Computed properties of Ti2Pt2GeC (R3m)

This crystal was built from Ti2Pt2GeSi (R3m; itself made from TiPtGe by substitution) by replacing Si by C.

How was it computed?
We optimised the atoms and lattice with plane-wave r2SCAN in our DFT code, keeping the symmetry. We then ran the hybrid HSE06 (VASP) on the result. For comparison we relaxed it with PBEsol (VASP).

Computing times, on virtual CPUs of a shared AMD EPYC server
Method | k-points | One run
r2SCAN (our DFT code) | 7×7×7 | 40 s on 1 CPU
PBEsol (VASP) | 7×7×7 | not given
rSCAN (VASP) | 7×7×7 | not given
HSE06 (VASP) | 4×4×4 | not given
B3LYP (our DFT code) | 4×4×4 | 56 s on 1 CPU
RPA@r2SCAN (VASP) | n/a | not given
One run is the wall time to compute the 6-atom cell from scratch, at fixed geometry with those k-points, plus any analysis of its bands, orbitals and charges, which differs between methods. The RPA's time for a cell covers about twenty starts of its program, on the primitive cell and several k-meshes, which count as one run.

A machine-learned potential finds that this structure, once disturbed, distorts and gains at least 263 meV per atom. Spin-orbit coupling is left out of the properties listed below, though the crystal holds Pt. The formation energy's elemental references include diamond-cubic C.

What does the calculation predict?
Band gap (eV): r2SCAN gives 0.82, HSE06 gives 1.25, PBEsol gives 0.75
Formation energy (eV/atom): r2SCAN gives −0.244, PBEsol gives −0.149
Volume per atom (Å³): r2SCAN gives 15.96, PBEsol gives 15.71
Harmonic-mean electron mass (m_e): r2SCAN gives 0.406, PBEsol gives 0.468

In r2SCAN the gap is direct; the valence edge is mainly Ti d. The hybrid B3LYP in our DFT code disagrees on the band gap, giving 1.71 eV.

What is known of its stability?
At 0 K, r2SCAN finds no imaginary vibration at the zone centre, though PBEsol finds it unstable against strain. The RPA's numerical error is about 5 meV per atom in a crystal with a clear gap and 15 in one without, or at times three times that, so it doesn't resolve smaller differences. In RPA@r2SCAN (VASP), at the r2SCAN geometry, this crystal's formation energy from the elements is −0.115 eV/atom.

Where are the atoms?
data_Ti2Pt2GeC
_symmetry_space_group_name_H-M 'R3m'
_symmetry_Int_Tables_number 160
_cell_length_a 4.074
_cell_length_b 4.074
_cell_length_c 19.986
_cell_angle_alpha 90
_cell_angle_beta 90
_cell_angle_gamma 120
loop_
_atom_site_label
_atom_site_fract_x
_atom_site_fract_y
_atom_site_fract_z
C1 0 0 0.7548
Ti1 0 0 0.0037
Ti2 0 0 0.4955
Ge1 0 0 0.2491
Pt1 0 0 0.8711
Pt2 0 0 0.3758